Computed properties of NbZrTa2Si2 (Fmm2)

This crystal was built from HfZrTa2Si2 (Fmm2; itself made from Ta2Si by substitution) by replacing Hf by Nb.

r2SCAN: meta-GGA DFT, gave the structure
HSE06: hybrid DFT, relaxed for itself

Computing times, on virtual CPUs of a shared AMD EPYC server
Method | k-points | One run
r2SCAN | 10×10×10 | 2.1 min on 1 CPU
HSE06 | 8×8×8 | 71 s on 6 CPUs
PBEsol+DMFT (w2dynamics) | 8×8×8 | not given
One run is the wall time to compute the 6-atom cell from scratch, at fixed geometry with those k-points, plus any analysis of its bands, orbitals and charges, which differs between methods. DMFT's k-points and times are for primitive cells, which can have fewer atoms, and one run covers its bands and all the iterations of its loop.

The plasma energy is the unscreened one, from the bands' slopes on the Fermi surface, which was sampled on a fine grid of its own, and not on the k-mesh. It is not the plasmon's energy, which is shifted by transitions between bands. Among metals that have been measured, Drude fits to optical data mostly come within 10% of such values for simple and noble metals. They are up to about 40% lower for transition metals and their compounds, and lower still for strongly correlated ones. The mean over directions is a root mean square. Spin-orbit coupling can matter with Ta: in tests on metals with 5d elements, it lowered the plasma energy by 5% typically and 17% at most. The resistivity is only the part that phonons cause in a perfect, ordered crystal, by the Boltzmann equation with harmonic phonons and no thermal expansion. In tests, half of 74 compounds measured 1.1 to 2 times r2SCAN's value, or 1.2 to 2.1 times PBEsol's, in part from their defects. A quarter measured more, carbides often several times as much, and a few about a third less than was computed. Spin-orbit coupling is left out, and can matter with Ta: in tests with Ta, W, Re, Ir and Pt, leaving it out put the resistivity 4 to 36% low. The mean over directions is the inverse of the mean conductivity, and is near a polycrystal's value. HSE06 tends to make a metal's bands too wide and its moments too large, so a GGA is often nearer to measurement.

The crystal is orthorhombic (Fmm2). Its primitive cell in extended XYZ format, in Å:
6
Lattice="0 4.4738 4.3949 2.5615 0 4.3949 2.5615 4.4738 0" pbc="T T T"
Si 1.281 2.237 2.221
Si 3.842 6.711 6.615
Zr 2.561 4.474 1.387
Nb 2.561 4.474 7.33
Ta 2.561 3.027 4.408
Ta 2.561 5.92 4.408

Method | Formation energy (eV/atom) | Volume per atom (Å³) | Resistivity from phonons at 300 K (mean over directions), in μΩ cm | Drude plasma energy (mean over directions), in eV
r2SCAN | −0.653 | 16.79 | 34.2 | 3.91
HSE06 | −0.711 | 16.72 | n/a | n/a

It has no band gap in r2SCAN, and the states at the Fermi level are mainly Ta d and Nb d. It has none in HSE06 either. Dynamical mean-field theory (PBEsol+DMFT in w2dynamics; U = 3 eV and J = 0.48 eV on Nb d) describes the paramagnet at 600 K. Such results depend on U and J. The paramagnet is a Fermi liquid. It has a mass enhancement of 1.0 and no large unscreened d moment.

At 0 K, r2SCAN finds no imaginary vibration in a supercell of 48 atoms.